Relaxed structures from a DFT study of interstitial W in ZnInGaO4 (R3m)

They can include metastable forms and reference structures, such as a clean host or a free molecule. Learned potentials proposed many of the starting structures, and made any amorphous part.

A periodic cell (Ga9In9O36WZn9, charge +4, atomic moments summing to 1.9 μB), relaxed in r2SCAN:
64
Lattice="-4.966 -8.6013 0 4.966 -8.6013 0 -1.6553 -4.7785 8.5883" pbc="T T T"
Zn -1.694 -14.086 0.093
Zn 1.384 -8.766 0.237
Zn -4.713 -8.807 0.295
O 1.746 -6.812 0.339
O -0.029 -15.388 0.435
O 3.317 -9.523 0.423
O 1.688 -12.495 0.502
O -1.727 -6.703 0.522
O -0.054 -3.829 0.469
O -1.644 -12.303 0.571
O -3.141 -9.687 0.596
O -0.158 -9.703 0.577
O -1.666 -14.366 2.335
O 0.054 -5.803 2.315
O 0.027 -17.258 2.409
Ga 1.667 -12.435 2.422
O 1.629 -8.643 2.358
Ga -1.612 -6.738 2.443
Ga 0.01 -3.873 2.434
Ga -0.036 -15.341 2.455
Ga -1.669 -12.435 2.523
O -3.326 -11.519 2.52
O 3.315 -11.466 2.527
Ga 3.302 -9.571 2.496
O -1.643 -8.615 2.547
Ga 1.672 -6.732 2.528
O 0.013 -11.518 2.582
Ga -3.245 -9.629 2.582
Ga -0.046 -9.614 2.553
O 1.65 -14.391 2.77
O -1.684 -18.102 4.408
O -3.29 -15.34 4.429
O -0.049 -15.32 4.406
O -1.685 -12.532 4.442
O 1.653 -12.477 4.419
O -1.604 -6.705 4.426
O 0.023 -3.948 4.39
O -3.311 -9.575 4.486
O 0.047 -9.544 4.464
W 1.658 -14.422 5.071
In 3.386 -11.461 5.228
In -0.08 -11.468 5.324
In -0.001 -17.238 5.525
In -3.318 -11.522 5.497
In -1.64 -8.64 5.547
In 1.664 -8.617 5.547
In 0.042 -5.783 5.537
In -1.683 -14.385 5.554
O 0.177 -13.495 6.425
O -3.312 -7.46 6.404
O -1.824 -4.888 6.403
O -5.008 -10.573 6.491
O -1.634 -16.291 6.575
O -3.312 -13.409 6.587
O 1.688 -10.66 6.592
O -1.651 -10.57 6.55
O 0.01 -7.682 6.58
In 1.681 -12.544 7.57
Zn -4.975 -10.561 8.416
Zn -3.315 -7.652 8.395
Zn -1.626 -16.312 8.512
Zn -3.316 -13.377 8.525
Zn -1.679 -10.552 8.515
Zn -0.031 -7.699 8.528

A periodic cell (Ga9In9O36WZn9, charge +2, atomic moments summing to 3.6 μB), relaxed in r2SCAN:
64
Lattice="-4.966 -8.6013 0 4.966 -8.6013 0 -1.6553 -4.7785 8.5883" pbc="T T T"
Zn -0.316 -11.618 0.155
Zn 1.64 -8.215 0.173
Zn -1.309 -3.064 0.162
O 1.678 -12.326 0.428
O 0.103 -9.59 0.397
O 3.252 -9.593 0.431
O 0.024 -15.283 0.543
O -3.314 -9.545 0.522
O -1.647 -6.658 0.524
O -1.827 -12.534 0.633
O 1.689 -6.446 0.632
O 0.226 -3.925 0.644
O -0.004 -11.462 2.356
O 3.364 -11.476 2.386
O -1.596 -8.61 2.362
O 1.668 -8.558 2.364
O -0.012 -17.216 2.471
Ga 0.029 -15.284 2.497
O 1.681 -14.281 2.478
Ga 1.675 -12.384 2.503
Ga 3.308 -9.558 2.5
Ga -3.279 -9.539 2.492
Ga 0.029 -9.55 2.527
Ga -1.633 -6.688 2.493
O -1.619 -14.328 2.644
Ga -1.673 -12.421 2.585
O -3.283 -11.428 2.596
Ga 1.668 -6.63 2.587
O 0.001 -5.738 2.588
Ga 0.075 -3.839 2.605
O -1.699 -18.155 4.441
O 1.65 -12.348 4.442
O 0.038 -9.558 4.437
O -3.306 -15.346 4.503
O 0.051 -15.3 4.461
O -4.96 -12.404 4.509
O -1.58 -12.361 4.502
O -3.238 -9.501 4.452
O -1.642 -6.743 4.451
In 0.02 -17.25 5.37
In -1.674 -14.298 5.383
In 1.727 -14.292 5.365
In -3.288 -11.444 5.544
In -1.616 -8.598 5.533
In 3.331 -11.457 5.564
In 0.028 -11.431 5.565
In 1.656 -8.607 5.555
In 0.011 -5.727 5.551
O -3.269 -13.377 6.573
O -4.95 -10.458 6.567
O -1.629 -10.485 6.601
O 1.678 -10.498 6.604
O 0.013 -7.646 6.597
O -1.675 -4.782 6.57
O -1.534 -16.19 6.672
O 0.034 -13.478 6.672
O -3.368 -7.586 6.683
W 0.038 -15.286 7.788
Zn -3.246 -19.126 8.541
Zn -4.947 -16.194 8.539
Zn -3.307 -13.36 8.541
Zn -4.95 -10.501 8.523
Zn -1.669 -10.519 8.545
Zn -1.646 -4.771 8.527

A periodic cell (Ga9In9O36WZn9, charge +6), relaxed in r2SCAN:
64
Lattice="-4.966 -8.6013 0 4.966 -8.6013 0 -1.6553 -4.7785 8.5883" pbc="T T T"
Zn -1.707 -14.067 0.08
Zn -4.722 -8.868 0.314
Zn 1.363 -8.743 0.323
O 1.759 -6.806 0.336
O -0.039 -15.417 0.367
O 1.689 -12.493 0.429
O 3.302 -9.523 0.449
O -1.711 -6.7 0.458
O -0.054 -3.804 0.48
O -1.635 -12.296 0.587
O -3.124 -9.688 0.628
O -0.166 -9.715 0.609
Ga -0.034 -15.347 2.344
Ga 1.667 -12.446 2.325
Ga -1.607 -6.733 2.335
O 0.045 -5.804 2.328
O 0.023 -17.243 2.434
O -1.645 -14.379 2.355
O 1.626 -8.631 2.394
Ga 0.008 -3.869 2.449
Ga -1.659 -12.439 2.541
Ga 3.293 -9.573 2.516
O -3.32 -11.51 2.589
O 3.285 -11.482 2.566
Ga -3.237 -9.612 2.604
Ga -0.046 -9.614 2.573
O -1.635 -8.579 2.606
Ga 1.673 -6.723 2.559
O 1.64 -14.405 2.668
O 0.049 -11.534 2.652
O -1.681 -18.104 4.422
O 0.075 -15.259 4.391
O 1.672 -12.655 4.411
O -1.723 -6.608 4.411
O -0.005 -3.97 4.416
O -3.296 -15.318 4.458
O -1.663 -12.553 4.469
O -3.306 -9.522 4.526
O 0.04 -9.544 4.484
W 1.658 -14.45 5.019
In 3.377 -11.464 5.239
In -0.071 -11.473 5.331
In -0.012 -17.263 5.547
In -3.318 -11.521 5.488
In 1.659 -8.607 5.535
In -1.693 -14.37 5.591
In -1.636 -8.668 5.575
In 0.047 -5.763 5.581
O 0.266 -13.542 6.363
O -3.314 -7.335 6.374
O -1.914 -4.947 6.381
O -1.609 -16.271 6.545
O 1.679 -10.708 6.539
O -5.013 -10.589 6.469
O -1.645 -10.582 6.549
O -3.31 -13.396 6.599
O -0.036 -7.658 6.564
In 1.668 -12.561 7.603
Zn -4.974 -10.578 8.379
Zn -3.307 -7.627 8.402
Zn -1.632 -16.299 8.491
Zn -3.312 -13.386 8.527
Zn -1.66 -10.524 8.508
Zn -0.024 -7.691 8.539

A periodic cell (Ga9In9O36WZn9, charge +3, atomic moments summing to 2.9 μB), relaxed in r2SCAN:
64
Lattice="-4.966 -8.6013 0 4.966 -8.6013 0 -1.6553 -4.7785 8.5883" pbc="T T T"
Zn -0.312 -11.605 0.155
Zn 1.66 -8.241 0.187
Zn -1.298 -3.015 0.182
O 1.67 -12.307 0.423
O 0.092 -9.598 0.384
O 3.257 -9.601 0.421
O 0.014 -15.281 0.545
O -3.313 -9.556 0.524
O -1.642 -6.664 0.523
O -1.811 -12.533 0.638
O 1.684 -6.464 0.632
O 0.214 -3.931 0.648
O 0.001 -11.458 2.389
O 3.357 -11.471 2.394
O -1.593 -8.616 2.371
O 1.669 -8.57 2.365
O -0.012 -17.218 2.465
Ga 0.024 -15.283 2.495
O 1.679 -14.276 2.453
Ga 1.673 -12.386 2.508
Ga 0.028 -9.551 2.541
Ga 3.314 -9.558 2.511
Ga -3.279 -9.547 2.49
Ga -1.632 -6.686 2.486
Ga -1.671 -12.42 2.587
O -3.282 -11.434 2.597
Ga 1.664 -6.632 2.585
O 0.002 -5.741 2.598
Ga 0.073 -3.842 2.61
O -1.624 -14.329 2.66
O -1.696 -18.151 4.442
O 1.653 -12.355 4.442
O -3.241 -9.501 4.45
O 0.045 -9.549 4.438
O -1.652 -6.742 4.445
O -3.308 -15.35 4.5
O 0.064 -15.304 4.458
O -4.962 -12.401 4.509
O -1.584 -12.358 4.504
In 0.02 -17.256 5.372
In -1.676 -14.297 5.364
In 1.732 -14.288 5.371
In 0.031 -11.423 5.549
In -1.61 -8.601 5.521
In 3.332 -11.456 5.572
In -3.292 -11.444 5.558
In 1.66 -8.607 5.554
In 0.009 -5.728 5.553
O -3.275 -13.379 6.563
O -4.953 -10.458 6.575
O -1.625 -10.483 6.592
O 1.675 -10.494 6.601
O 0.013 -7.648 6.595
O -1.673 -4.781 6.572
O -1.536 -16.182 6.661
O 0.017 -13.465 6.656
O -3.358 -7.589 6.691
W 0.032 -15.282 7.768
Zn -3.255 -19.125 8.536
Zn -4.948 -16.21 8.539
Zn -3.316 -13.361 8.532
Zn -4.946 -10.495 8.538
Zn -1.669 -10.518 8.534
Zn -1.634 -4.767 8.53

A periodic cell (Ga9In9O36WZn9, charge +5, atomic moments summing to 0.9 μB), relaxed in r2SCAN:
64
Lattice="-4.966 -8.6013 0 4.966 -8.6013 0 -1.6553 -4.7785 8.5883" pbc="T T T"
Zn -1.699 -14.08 0.078
Zn -4.717 -8.842 0.302
Zn 1.368 -8.745 0.281
O 1.751 -6.805 0.334
O -0.031 -15.403 0.402
O 3.308 -9.523 0.436
O 1.691 -12.496 0.469
O -1.719 -6.703 0.51
O -0.055 -3.815 0.475
O -1.635 -12.304 0.575
O -3.13 -9.687 0.61
O -0.161 -9.711 0.591
O -1.657 -14.371 2.337
O 0.05 -5.804 2.326
O 0.026 -17.25 2.424
Ga -0.037 -15.345 2.396
Ga 1.671 -12.444 2.373
O 1.628 -8.637 2.374
Ga -1.608 -6.74 2.415
Ga 0.01 -3.871 2.442
Ga -1.664 -12.437 2.529
Ga 3.299 -9.571 2.503
Ga 1.674 -6.727 2.543
O -3.322 -11.515 2.552
O 0.031 -11.528 2.617
O 3.302 -11.472 2.554
Ga -3.241 -9.621 2.589
Ga -0.044 -9.617 2.561
O -1.635 -8.603 2.578
O 1.648 -14.408 2.737
O -1.676 -18.099 4.412
O -3.293 -15.331 4.441
O -0.016 -15.238 4.387
O 1.639 -12.582 4.397
O 0.009 -3.953 4.402
O -1.682 -12.537 4.454
O -3.311 -9.544 4.502
O 0.049 -9.548 4.472
O -1.649 -6.666 4.453
W 1.641 -14.437 5.045
In 3.379 -11.462 5.23
In -0.078 -11.471 5.33
In 0.003 -17.242 5.533
In -3.323 -11.513 5.494
In 1.667 -8.614 5.542
In -1.702 -14.377 5.58
In -1.634 -8.641 5.554
In 0.036 -5.783 5.555
O 0.211 -13.529 6.398
O -3.295 -7.394 6.389
O -1.867 -4.924 6.392
O -5.014 -10.574 6.481
O -1.65 -10.567 6.547
O -1.612 -16.286 6.557
O -3.322 -13.399 6.592
O 1.689 -10.695 6.556
O 0.003 -7.681 6.577
In 1.676 -12.555 7.584
Zn -4.968 -10.574 8.398
Zn -3.31 -7.638 8.396
Zn -1.625 -16.308 8.497
Zn -3.314 -13.379 8.526
Zn -1.674 -10.536 8.512
Zn -0.024 -7.697 8.535

A periodic cell (Ga9In9O36WZn9, charge +6), relaxed in r2SCAN:
64
Lattice="-4.966 -8.6013 0 4.966 -8.6013 0 -1.6553 -4.7785 8.5883" pbc="T T T"
Zn 1.445 -14.278 0
W -1.753 -8.649 0.035
Zn -1.601 -14.287 0.117
Zn 3.242 -11.494 0.064
Zn 1.571 -3.009 0.068
Zn 1.671 -8.789 0.193
O -3.302 -9.484 0.348
O -1.788 -6.879 0.294
Zn -0.177 -5.64 0.255
O -0.216 -9.571 0.503
O -0.078 -15.333 0.606
O -1.678 -12.409 0.591
O 1.566 -12.408 0.6
O 1.581 -6.703 0.598
O 3.299 -9.632 0.657
O -0.089 -3.794 0.665
O -1.766 -8.593 2.298
O 1.679 -14.424 2.355
O -3.368 -11.391 2.429
O 1.558 -8.642 2.416
O -0.161 -5.817 2.434
O 0.003 -17.266 2.496
Ga 1.672 -12.5 2.502
Ga -1.765 -12.449 2.512
Ga -0.03 -15.339 2.565
O -1.723 -14.364 2.56
O 3.265 -11.5 2.633
O -0.057 -11.43 2.628
Ga 3.28 -9.602 2.621
Ga -0.073 -9.509 2.644
Ga 1.577 -6.713 2.603
Ga -0.06 -3.821 2.623
Ga -3.39 -9.57 2.81
Ga -1.756 -6.718 2.841
O 1.655 -12.597 4.445
O -1.755 -18.158 4.54
O -3.426 -15.291 4.522
O 0.02 -15.318 4.484
O -4.929 -12.504 4.548
O -1.824 -12.457 4.492
O -0.148 -9.428 4.516
O -3.293 -9.545 4.638
O -1.765 -6.799 4.648
In -0.016 -11.474 4.844
In -1.657 -14.405 5.415
In 3.25 -11.507 5.549
In -0.075 -17.218 5.623
In -3.382 -11.436 5.62
In 1.578 -8.612 5.641
In -0.126 -5.801 5.578
In 1.566 -14.376 5.724
In -1.727 -8.627 5.85
O -1.736 -16.207 6.601
O -5.055 -10.554 6.649
O 1.479 -10.602 6.612
O -1.706 -4.783 6.648
O -0.141 -13.416 6.73
O -3.432 -7.672 6.723
O -0.03 -7.642 6.726
O -3.326 -13.469 6.81
O -1.755 -10.585 6.793
Zn -0.128 -11.539 7.275
Zn -1.695 -16.386 8.495
Zn 3.104 -13.341 8.584

A periodic cell (Ga9In9O36WZn9, charge +5, atomic moments summing to 0.9 μB), relaxed in r2SCAN:
64
Lattice="-4.966 -8.6013 0 4.966 -8.6013 0 -1.6553 -4.7785 8.5883" pbc="T T T"
Zn 1.666 -8.536 0.034
Zn 3.194 -5.611 0.022
Zn -1.508 -2.775 0.02
W 1.667 -14.155 0.197
Zn -1.381 -8.623 0.215
Zn 4.762 -8.648 0.235
O 1.666 -12.371 0.274
O 0.132 -15.21 0.441
O -3.278 -9.395 0.486
O -1.703 -12.318 0.566
O 1.613 -6.655 0.602
O -1.704 -6.561 0.574
O 0.062 -3.775 0.603
O 0.145 -9.581 0.664
O 3.203 -9.578 0.665
O 1.644 -14.23 2.328
O -0.006 -17.117 2.422
O -1.592 -14.312 2.368
O -1.608 -8.551 2.442
Ga -1.631 -12.38 2.52
O 0.083 -11.495 2.458
O 3.265 -11.497 2.501
Ga 1.702 -6.667 2.543
O -3.295 -11.375 2.592
Ga 0.074 -9.564 2.623
Ga 3.29 -9.55 2.622
Ga -3.293 -9.479 2.557
O 1.688 -8.562 2.644
Ga -1.62 -6.669 2.643
O 0.005 -5.706 2.649
Ga 0.025 -3.77 2.553
Ga -0.026 -15.244 2.701
Ga 1.657 -12.357 2.832
O -1.549 -18.165 4.545
O -3.18 -15.23 4.477
O 0.061 -15.219 4.541
O -4.978 -12.356 4.541
O -1.58 -12.437 4.457
O -0.006 -9.564 4.524
O -3.341 -9.46 4.505
O -1.78 -6.649 4.504
O 1.66 -12.458 4.65
In 0.019 -5.787 5.237
In -3.211 -11.423 5.365
In 0.025 -17.119 5.583
In -1.618 -14.29 5.622
In 3.262 -11.416 5.582
In -1.642 -8.573 5.607
In 1.673 -8.565 5.555
In -0.007 -11.432 5.668
In 1.651 -14.323 5.752
O 0.01 -7.527 6.543
O -1.631 -16.23 6.616
O -1.702 -10.483 6.617
O -3.256 -13.276 6.687
O -0.011 -13.34 6.688
O 1.67 -10.451 6.666
O -3.297 -7.648 6.677
O -1.636 -4.722 6.738
O -4.924 -10.717 6.869
Zn -4.92 -12.815 7.454
Zn -4.962 -16.134 8.505
Zn -1.781 -16.136 8.548
Zn -1.551 -10.4 8.533

A periodic cell (Ga9In9O36WZn9, charge +4, atomic moments summing to 1.7 μB), relaxed in r2SCAN:
64
Lattice="-4.966 -8.6013 0 4.966 -8.6013 0 -1.6553 -4.7785 8.5883" pbc="T T T"
Zn 1.479 -14.281 0
Zn 4.797 -8.595 0.016
Zn -1.572 -14.294 0.114
Zn 3.24 -11.504 0.055
W -1.803 -8.596 0.115
Zn 1.586 -2.999 0.061
Zn 1.633 -8.821 0.207
Zn -0.133 -5.637 0.214
O -1.74 -6.788 0.262
O -3.327 -9.574 0.407
O -0.047 -15.347 0.606
O -1.67 -12.419 0.594
O 1.56 -12.406 0.596
O -0.22 -9.592 0.568
O 3.296 -9.639 0.645
O 1.605 -6.705 0.603
O -0.086 -3.793 0.649
O -1.803 -8.551 2.303
O 1.667 -14.415 2.371
O -3.376 -11.424 2.437
O 1.576 -8.639 2.423
O -0.142 -5.807 2.427
O -0.022 -17.261 2.516
O -1.713 -14.378 2.537
Ga -1.768 -12.469 2.518
Ga 1.654 -12.495 2.507
Ga -0.033 -15.338 2.576
O -0.06 -11.457 2.635
O 3.255 -11.501 2.609
Ga 3.269 -9.603 2.612
Ga -0.081 -9.513 2.583
Ga 1.588 -6.716 2.607
Ga -0.065 -3.829 2.618
Ga -3.405 -9.587 2.765
Ga -1.745 -6.689 2.836
O -1.761 -18.164 4.533
O -3.424 -15.292 4.518
O -0.01 -15.298 4.501
O 1.643 -12.579 4.456
O -4.962 -12.497 4.538
O -1.832 -12.475 4.481
O -0.145 -9.407 4.465
O -3.304 -9.566 4.612
O -1.748 -6.766 4.65
In -0.05 -11.457 4.837
In -1.702 -14.383 5.508
In 3.248 -11.512 5.55
In -0.077 -17.216 5.603
In -3.386 -11.471 5.645
In 1.577 -8.604 5.626
In -0.092 -5.778 5.632
In 1.566 -14.37 5.72
In -1.73 -8.624 5.803
O -1.734 -16.233 6.61
O 1.502 -10.588 6.618
O -5.061 -10.54 6.642
O -1.695 -10.584 6.735
O -3.426 -7.679 6.709
O -0.038 -7.666 6.711
O -1.718 -4.782 6.665
O -3.357 -13.44 6.78
O -0.128 -13.442 6.759
Zn -0.085 -11.567 7.283
Zn -1.703 -16.333 8.516

A periodic cell (Ga9In9O36WZn9, charge +3, atomic moments summing to 2.6 μB), relaxed in r2SCAN:
64
Lattice="-4.966 -8.6013 0 4.966 -8.6013 0 -1.6553 -4.7785 8.5883" pbc="T T T"
Zn -0.058 -11.418 0.001
Zn 1.664 -8.534 0.024
Zn 3.224 -5.623 0.017
Zn -1.567 -2.822 0.05
W 1.696 -14.311 0.249
Zn -1.413 -8.654 0.185
Zn 4.78 -8.655 0.207
O 1.665 -12.418 0.423
O -3.286 -9.433 0.513
O 0.031 -15.217 0.557
O -1.694 -12.335 0.573
O 0.137 -9.588 0.637
O 3.206 -9.578 0.638
O -1.587 -6.593 0.614
O 1.632 -6.649 0.597
O 0.065 -3.781 0.602
O -0.017 -17.144 2.423
O -1.619 -14.296 2.424
O 1.666 -14.279 2.369
O -1.603 -8.561 2.44
Ga -1.637 -12.378 2.533
O 0.05 -11.466 2.481
O 3.294 -11.468 2.499
Ga 1.697 -6.659 2.548
O -3.29 -11.38 2.601
Ga 0.06 -9.551 2.611
Ga -3.296 -9.477 2.555
Ga 3.288 -9.536 2.606
O 1.673 -8.554 2.599
Ga -1.597 -6.675 2.648
Ga 0.031 -3.764 2.551
Ga -0.035 -15.26 2.685
Ga 1.66 -12.358 2.709
O 0.025 -5.694 2.669
O -1.589 -18.123 4.525
O -3.192 -15.249 4.487
O 0.051 -15.248 4.544
O -1.6 -12.428 4.474
O -4.98 -12.349 4.526
O -0.004 -9.539 4.525
O -3.321 -9.429 4.492
O -1.755 -6.657 4.513
O 1.661 -12.452 4.576
In 0.027 -5.778 5.271
In -3.235 -11.386 5.368
In 3.263 -11.394 5.527
In 0.019 -17.151 5.644
In -1.619 -14.297 5.611
In -0.001 -11.433 5.617
In -1.646 -8.56 5.619
In 1.676 -8.556 5.569
In 1.649 -14.314 5.709
O -1.645 -16.208 6.646
O -1.689 -10.483 6.605
O 1.664 -10.462 6.649
O 0.013 -7.537 6.567
O -3.298 -13.292 6.655
O -0.004 -13.329 6.67
O -4.933 -10.531 6.742
O -3.288 -7.621 6.695
O -1.619 -4.718 6.702
Zn -4.929 -12.696 7.446
Zn -4.954 -16.147 8.526
Zn -1.543 -10.407 8.527

A periodic cell (Ga9In9O36WZn9, charge +5, atomic moments summing to 0.9 μB), relaxed in r2SCAN:
64
Lattice="-4.966 -8.6013 0 4.966 -8.6013 0 -1.6553 -4.7785 8.5883" pbc="T T T"
Zn 1.489 -14.296 0.002
Zn 1.585 -3.007 0.024
Zn -1.574 -14.301 0.118
Zn 3.249 -11.489 0.06
W -1.822 -8.616 0.102
Zn 1.632 -8.816 0.196
Zn -0.146 -5.635 0.212
O -3.343 -9.586 0.319
O -1.73 -6.798 0.283
O -0.041 -15.351 0.618
O -1.683 -12.419 0.588
O 1.57 -12.417 0.595
O -0.213 -9.571 0.581
O 1.598 -6.712 0.587
O 3.293 -9.623 0.658
O -0.071 -3.791 0.659
O -1.817 -8.569 2.302
O 1.664 -14.413 2.408
O 1.579 -8.628 2.439
O -0.137 -5.811 2.436
O -0.007 -17.263 2.535
O -1.72 -14.371 2.518
Ga -1.77 -12.463 2.506
Ga 1.666 -12.498 2.5
O -3.365 -11.406 2.466
Ga -0.035 -15.338 2.583
O -0.063 -11.459 2.623
O 3.26 -11.5 2.607
Ga 3.275 -9.6 2.62
Ga -0.077 -9.512 2.572
Ga 1.588 -6.712 2.605
Ga -0.058 -3.82 2.62
Ga -3.405 -9.584 2.815
Ga -1.743 -6.697 2.821
O -1.758 -18.168 4.539
O -3.413 -15.289 4.521
O -0.027 -15.3 4.509
O 1.647 -12.569 4.454
O -4.963 -12.488 4.535
O -1.829 -12.48 4.485
O -0.145 -9.42 4.456
O -1.744 -6.773 4.64
O -3.306 -9.572 4.65
In -0.051 -11.464 4.824
In -1.708 -14.381 5.524
In -0.082 -17.214 5.627
In 3.247 -11.507 5.563
In 1.58 -8.611 5.618
In -0.09 -5.773 5.616
In 1.564 -14.374 5.7
In -3.388 -11.485 5.663
In -1.726 -8.623 5.802
O -1.74 -16.235 6.626
O 1.501 -10.589 6.628
O -5.065 -10.54 6.648
O -1.729 -4.782 6.647
O -0.122 -13.436 6.749
O -1.691 -10.58 6.731
O -3.421 -7.672 6.716
O -0.034 -7.673 6.681
O -3.365 -13.424 6.767
Zn -0.096 -11.563 7.265
Zn -1.704 -16.333 8.535
Zn 3.132 -13.369 8.587

A periodic cell (Ga9In9O36WZn9, charge +6), relaxed in r2SCAN:
64
Lattice="-4.966 -8.6013 0 4.966 -8.6013 0 -1.6553 -4.7785 8.5883" pbc="T T T"
Zn -4.91 -8.53 0.03
Zn -3.337 -5.807 0.032
Zn -3.226 -11.156 0.101
Zn -0.218 -5.947 0.104
Zn -1.496 -14.415 0.176
O 1.739 -12.315 0.323
O 3.27 -9.666 0.326
O -0.136 -3.735 0.332
O -1.794 -12.44 0.494
O 1.611 -6.543 0.491
O -0.055 -9.516 0.556
O 0.058 -15.317 0.655
O -3.295 -9.389 0.655
O -1.783 -6.776 0.654
O 0 -11.506 2.341
O 3.28 -11.437 2.269
O 1.699 -8.56 2.338
O -3.419 -11.449 2.398
O -0.058 -5.628 2.394
O -0.106 -17.22 2.48
O -1.664 -14.314 2.498
O 1.631 -14.213 2.471
Ga -1.715 -12.405 2.529
Ga -0.001 -9.544 2.485
Ga 1.624 -6.624 2.526
Ga -0.006 -15.274 2.609
Ga -3.363 -9.511 2.595
Ga -1.708 -6.646 2.594
Ga 1.611 -12.377 2.714
Ga 3.258 -9.519 2.713
O -1.668 -8.58 2.736
Ga -0.032 -3.79 2.769
O 0.103 -9.601 4.419
O -3.399 -15.256 4.452
O 0.045 -15.301 4.527
O -1.719 -12.343 4.456
O -3.401 -9.542 4.535
O -1.7 -6.596 4.534
O -1.714 -18.233 4.555
O -5.054 -12.358 4.598
O 1.702 -12.316 4.556
In -1.623 -8.604 5.213
In -1.691 -14.301 5.517
In -0.037 -11.487 5.49
In 1.666 -8.537 5.49
In -0.094 -17.207 5.552
In 1.625 -14.23 5.554
In -3.343 -11.431 5.624
In -0.033 -5.702 5.62
In 3.277 -11.434 5.778
O -1.689 -16.206 6.598
O -3.331 -13.354 6.6
O -0.04 -13.349 6.599
O -4.972 -10.444 6.694
O -1.603 -10.379 6.671
O 1.534 -10.427 6.726
O -0.074 -7.733 6.67
O -1.703 -4.786 6.691
O -3.315 -7.628 6.759
Zn -0.027 -9.527 7.611
Zn -1.841 -16.163 8.539
Zn -3.317 -13.369 8.528
Zn -0.161 -13.243 8.539
W 1.627 -16.22 8.569

A periodic cell (Ga9In9O36WZn9, charge +4, atomic moments summing to 1.7 μB), relaxed in r2SCAN:
64
Lattice="-4.966 -8.6013 0 4.966 -8.6013 0 -1.6553 -4.7785 8.5883" pbc="T T T"
Zn -0.001 -17.149 0.059
Zn 1.622 -14.347 0.057
Zn -3.235 -11.177 0.102
Zn -0.192 -5.916 0.107
W -1.629 -2.875 0.057
Zn -1.52 -14.403 0.163
O -0.028 -3.777 0.252
O -1.754 -12.426 0.502
O 1.67 -12.285 0.466
O 3.215 -9.626 0.488
O 1.621 -6.591 0.504
O 0.043 -15.305 0.63
O -0.049 -9.52 0.566
O -3.305 -9.391 0.635
O -1.776 -6.754 0.631
O 3.333 -11.479 2.277
O -0.033 -11.482 2.432
O -3.417 -11.448 2.384
O 1.659 -8.545 2.435
O -0.051 -5.623 2.378
O -0.081 -17.193 2.48
O -1.668 -14.31 2.49
O 1.62 -14.251 2.465
Ga -1.718 -12.401 2.526
Ga -0.013 -9.538 2.504
Ga 1.621 -6.624 2.523
Ga -0.011 -15.271 2.6
Ga 1.608 -12.391 2.635
Ga -3.363 -9.507 2.584
Ga 3.267 -9.52 2.629
Ga -1.705 -6.641 2.581
O -1.678 -8.569 2.707
Ga -0.014 -3.796 2.78
O 0.053 -9.578 4.445
O -1.684 -18.231 4.512
O 0.022 -15.29 4.517
O -3.4 -15.217 4.452
O -1.751 -12.364 4.456
O 1.71 -12.351 4.517
O -3.404 -9.569 4.516
O -1.68 -6.58 4.512
O -5.038 -12.369 4.609
In -1.679 -8.573 5.273
In -0.038 -11.5 5.425
In 1.673 -8.535 5.415
In -1.694 -14.302 5.519
In -0.058 -17.193 5.577
In 1.629 -14.275 5.585
In -3.345 -11.428 5.649
In -0.04 -5.703 5.647
In 3.271 -11.435 5.748
O -1.71 -16.216 6.578
O -3.329 -13.356 6.615
O -0.044 -13.335 6.585
O -0.04 -7.713 6.644
O -4.988 -10.446 6.706
O -1.602 -10.419 6.651
O 1.53 -10.427 6.696
O -3.318 -7.632 6.712
O -1.713 -4.775 6.709
Zn -0.03 -9.518 7.555
Zn -1.796 -16.172 8.53
Zn -3.313 -13.362 8.545
Zn -0.124 -13.285 8.537
